Relaxed structures: BaCaMo4O8

A uniaxial stress strained BaCaMo4O8 along [001]. Positive strain is tensile. Indices refer to the conventional cell of the ordered crystal (Amm2). The atoms and the rest of the lattice relaxed, so that the only stress is the imposed one.

BaCaMo4O8 (Amm2), relaxed in PBEsol:
{"group": "Amm2", "cell": {"a": 10.117, "b": 3.34, "c": 9.634}, "sites": [["Ba", "2b", 0.5, 0, 0.1189], ["Ca", "2a", 0, 0, 0.8818], ["Mo", "4c", 0.188, 0, 0.6153], ["Mo", "4c", 0.3041, 0, 0.389], ["O", "2a", 0, 0, 0.5521], ["O", "2b", 0.5, 0, 0.4155], ["O", "4c", 0.1396, 0, 0.2569], ["O", "4c", 0.2295, 0, 0.9965], ["O", "4c", 0.3407, 0, 0.7582]]}

BaCaMo4O8 (Amm2), relaxed in r2SCAN+SOC:
{"group": "Amm2", "cell": {"a": 10.207, "b": 3.368, "c": 9.677}, "sites": [["Ba", "2b", 0.5, 0, 0.121], ["Ca", "2a", 0, 0, 0.8795], ["Mo", "4c", 0.1875, 0, 0.6139], ["Mo", "4c", 0.3029, 0, 0.3897], ["O", "2a", 0, 0, 0.5504], ["O", "2b", 0.5, 0, 0.4174], ["O", "4c", 0.1395, 0, 0.2572], ["O", "4c", 0.2301, 0, 0.9975], ["O", "4c", 0.3394, 0, 0.7576]]}

BaCaMo4O8 (Amm2), +1.2% uniaxial strain along [001], relaxed in r2SCAN:
{"group": "Amm2", "cell": {"a": 10.156, "b": 3.36, "c": 9.793}, "sites": [["Ba", "2b", 0.5, 0, 0.1216], ["Ca", "2a", 0, 0, 0.879], ["Mo", "4c", 0.1878, 0, 0.6136], ["Mo", "4c", 0.3029, 0, 0.3902], ["O", "2a", 0, 0, 0.5495], ["O", "2b", 0.5, 0, 0.4182], ["O", "4c", 0.1398, 0, 0.2568], ["O", "4c", 0.2296, 0, 0.9969], ["O", "4c", 0.3393, 0, 0.7583]]}

BaCaMo4O8 (Amm2), +1.2% uniaxial strain along [001], relaxed in PBEsol:
{"group": "Amm2", "cell": {"a": 10.071, "b": 3.33, "c": 9.748}, "sites": [["Ba", "2b", 0.5, 0, 0.1194], ["Ca", "2a", 0, 0, 0.8812], ["Mo", "4c", 0.1884, 0, 0.615], ["Mo", "4c", 0.3041, 0, 0.3895], ["O", "2a", 0, 0, 0.5513], ["O", "2b", 0.5, 0, 0.4163], ["O", "4c", 0.1399, 0, 0.2566], ["O", "4c", 0.2291, 0, 0.996], ["O", "4c", 0.3404, 0, 0.7587]]}

BaCaMo4O8 (Amm2), +1.2% uniaxial strain along [001], relaxed in r2SCAN+SOC:
{"group": "Amm2", "cell": {"a": 10.157, "b": 3.36, "c": 9.793}, "sites": [["Ba", "2b", 0.5, 0, 0.1216], ["Ca", "2a", 0, 0, 0.879], ["Mo", "4c", 0.1878, 0, 0.6136], ["Mo", "4c", 0.3029, 0, 0.3902], ["O", "2a", 0, 0, 0.5495], ["O", "2b", 0.5, 0, 0.4182], ["O", "4c", 0.1398, 0, 0.2569], ["O", "4c", 0.2298, 0, 0.997], ["O", "4c", 0.3393, 0, 0.7582]]}

BaCaMo4O8 (Amm2), +1.2% uniaxial strain along [001], relaxed in HSE06:
{"group": "Amm2", "cell": {"a": 10.101, "b": 3.34, "c": 9.751}, "sites": [["Ba", "2b", 0.5, 0, 0.1213], ["Ca", "2a", 0, 0, 0.8783], ["Mo", "4c", 0.1883, 0, 0.6126], ["Mo", "4c", 0.303, 0, 0.3906], ["O", "2a", 0, 0, 0.5507], ["O", "2b", 0.5, 0, 0.4181], ["O", "4c", 0.1405, 0, 0.2563], ["O", "4c", 0.2331, 0, 0.9983], ["O", "4c", 0.3392, 0, 0.7581]]}

BaCaMo4O8 (Amm2), +2.4% uniaxial strain along [001], relaxed in r2SCAN:
{"group": "Amm2", "cell": {"a": 10.108, "b": 3.352, "c": 9.909}, "sites": [["Ba", "2b", 0.5, 0, 0.1221], ["Ca", "2a", 0, 0, 0.8784], ["Mo", "4c", 0.1881, 0, 0.6134], ["Mo", "4c", 0.3029, 0, 0.3906], ["O", "2a", 0, 0, 0.5486], ["O", "2b", 0.5, 0, 0.419], ["O", "4c", 0.1399, 0, 0.2565], ["O", "4c", 0.2294, 0, 0.9966], ["O", "4c", 0.3393, 0, 0.7589]]}

BaCaMo4O8 (Amm2), +2.4% uniaxial strain along [001], relaxed in PBEsol:
{"group": "Amm2", "cell": {"a": 10.024, "b": 3.322, "c": 9.864}, "sites": [["Ba", "2b", 0.5, 0, 0.1198], ["Ca", "2a", 0, 0, 0.8806], ["Mo", "4c", 0.1887, 0, 0.6148], ["Mo", "4c", 0.3041, 0, 0.39], ["O", "2a", 0, 0, 0.5504], ["O", "2b", 0.5, 0, 0.4171], ["O", "4c", 0.1402, 0, 0.2562], ["O", "4c", 0.2289, 0, 0.9956], ["O", "4c", 0.3403, 0, 0.7594]]}

BaCaMo4O8 (Amm2), +2.4% uniaxial strain along [001], relaxed in r2SCAN+SOC:
{"group": "Amm2", "cell": {"a": 10.11, "b": 3.352, "c": 9.909}, "sites": [["Ba", "2b", 0.5, 0, 0.1221], ["Ca", "2a", 0, 0, 0.8784], ["Mo", "4c", 0.1881, 0, 0.6134], ["Mo", "4c", 0.303, 0, 0.3906], ["O", "2a", 0, 0, 0.5486], ["O", "2b", 0.5, 0, 0.419], ["O", "4c", 0.14, 0, 0.2565], ["O", "4c", 0.2296, 0, 0.9966], ["O", "4c", 0.3393, 0, 0.7588]]}

BaCaMo4O8 (Amm2), +2.4% uniaxial strain along [001], relaxed in HSE06:
{"group": "Amm2", "cell": {"a": 10.052, "b": 3.334, "c": 9.867}, "sites": [["Ba", "2b", 0.5, 0, 0.1218], ["Ca", "2a", 0, 0, 0.8776], ["Mo", "4c", 0.1887, 0, 0.6123], ["Mo", "4c", 0.303, 0, 0.391], ["O", "2a", 0, 0, 0.5496], ["O", "2b", 0.5, 0, 0.419], ["O", "4c", 0.1406, 0, 0.2559], ["O", "4c", 0.2332, 0, 0.9979], ["O", "4c", 0.3394, 0, 0.7588]]}

BaCaMo4O8 (Amm2), +3.6% uniaxial strain along [001], relaxed in r2SCAN:
{"group": "Amm2", "cell": {"a": 10.063, "b": 3.344, "c": 10.025}, "sites": [["Ba", "2b", 0.5, 0, 0.1226], ["Ca", "2a", 0, 0, 0.8777], ["Mo", "4c", 0.1885, 0, 0.6133], ["Mo", "4c", 0.303, 0, 0.391], ["O", "2a", 0, 0, 0.5478], ["O", "2b", 0.5, 0, 0.4198], ["O", "4c", 0.1402, 0, 0.2562], ["O", "4c", 0.2293, 0, 0.9961], ["O", "4c", 0.3394, 0, 0.7595]]}

BaCaMo4O8 (Amm2), +3.6% uniaxial strain along [001], relaxed in PBEsol:
{"group": "Amm2", "cell": {"a": 9.979, "b": 3.312, "c": 9.98}, "sites": [["Ba", "2b", 0.5, 0, 0.1203], ["Ca", "2a", 0, 0, 0.88], ["Mo", "4c", 0.1891, 0, 0.6147], ["Mo", "4c", 0.3041, 0, 0.3904], ["O", "2a", 0, 0, 0.5495], ["O", "2b", 0.5, 0, 0.418], ["O", "4c", 0.1404, 0, 0.2559], ["O", "4c", 0.2286, 0, 0.9951], ["O", "4c", 0.3403, 0, 0.76]]}

BaCaMo4O8 (Amm2), +3.6% uniaxial strain along [001], relaxed in r2SCAN+SOC:
{"group": "Amm2", "cell": {"a": 10.065, "b": 3.343, "c": 10.025}, "sites": [["Ba", "2b", 0.5, 0, 0.1226], ["Ca", "2a", 0, 0, 0.8778], ["Mo", "4c", 0.1884, 0, 0.6133], ["Mo", "4c", 0.303, 0, 0.3909], ["O", "2a", 0, 0, 0.5478], ["O", "2b", 0.5, 0, 0.4198], ["O", "4c", 0.1402, 0, 0.2562], ["O", "4c", 0.2294, 0, 0.9962], ["O", "4c", 0.3394, 0, 0.7594]]}

BaCaMo4O8 (Amm2), +3.6% uniaxial strain along [001], relaxed in HSE06:
{"group": "Amm2", "cell": {"a": 10.008, "b": 3.325, "c": 9.982}, "sites": [["Ba", "2b", 0.5, 0, 0.1224], ["Ca", "2a", 0, 0, 0.877], ["Mo", "4c", 0.1891, 0, 0.6122], ["Mo", "4c", 0.303, 0, 0.3914], ["O", "2a", 0, 0, 0.5488], ["O", "2b", 0.5, 0, 0.4196], ["O", "4c", 0.1409, 0, 0.2556], ["O", "4c", 0.2329, 0, 0.9974], ["O", "4c", 0.3395, 0, 0.7595]]}

BaCaMo4O8 (Amm2), +3.6% uniaxial strain along [001], other dimensions held, relaxed in r2SCAN:
{"group": "Amm2", "cell": {"a": 10.205, "b": 3.368, "c": 10.025}, "sites": [["Ba", "2b", 0.5, 0, 0.1229], ["Ca", "2a", 0, 0, 0.8781], ["Mo", "4c", 0.1882, 0, 0.6126], ["Mo", "4c", 0.3027, 0, 0.3907], ["O", "2a", 0, 0, 0.5483], ["O", "2b", 0.5, 0, 0.4198], ["O", "4c", 0.1411, 0, 0.2563], ["O", "4c", 0.2306, 0, 0.9972], ["O", "4c", 0.338, 0, 0.7586]]}

BaCaMo4O8 (Amm2), +3.6% uniaxial strain along [001], other dimensions held, relaxed in PBEsol:
{"group": "Amm2", "cell": {"a": 10.117, "b": 3.34, "c": 9.98}, "sites": [["Ba", "2b", 0.5, 0, 0.1203], ["Ca", "2a", 0, 0, 0.8807], ["Mo", "4c", 0.1888, 0, 0.6141], ["Mo", "4c", 0.3041, 0, 0.3901], ["O", "2a", 0, 0, 0.5505], ["O", "2b", 0.5, 0, 0.4177], ["O", "4c", 0.1416, 0, 0.2559], ["O", "4c", 0.2297, 0, 0.996], ["O", "4c", 0.3389, 0, 0.7592]]}

BaCaMo4O8 (Amm2), +3.6% uniaxial strain along [001], other dimensions held, relaxed in r2SCAN+SOC:
{"group": "Amm2", "cell": {"a": 10.206, "b": 3.368, "c": 10.025}, "sites": [["Ba", "2b", 0.5, 0, 0.1229], ["Ca", "2a", 0, 0, 0.8781], ["Mo", "4c", 0.1882, 0, 0.6126], ["Mo", "4c", 0.3028, 0, 0.3906], ["O", "2a", 0, 0, 0.5484], ["O", "2b", 0.5, 0, 0.4197], ["O", "4c", 0.1411, 0, 0.2563], ["O", "4c", 0.2308, 0, 0.9973], ["O", "4c", 0.338, 0, 0.7586]]}

BaCaMo4O8 (Amm2), +3.6% uniaxial strain along [001], other dimensions held, relaxed in HSE06:
{"group": "Amm2", "cell": {"a": 10.149, "b": 3.348, "c": 9.982}, "sites": [["Ba", "2b", 0.5, 0, 0.1226], ["Ca", "2a", 0, 0, 0.8769], ["Mo", "4c", 0.1888, 0, 0.6115], ["Mo", "4c", 0.3028, 0, 0.3912], ["O", "2a", 0, 0, 0.5494], ["O", "2b", 0.5, 0, 0.4197], ["O", "4c", 0.1419, 0, 0.2558], ["O", "4c", 0.2344, 0, 0.9987], ["O", "4c", 0.338, 0, 0.7586]]}
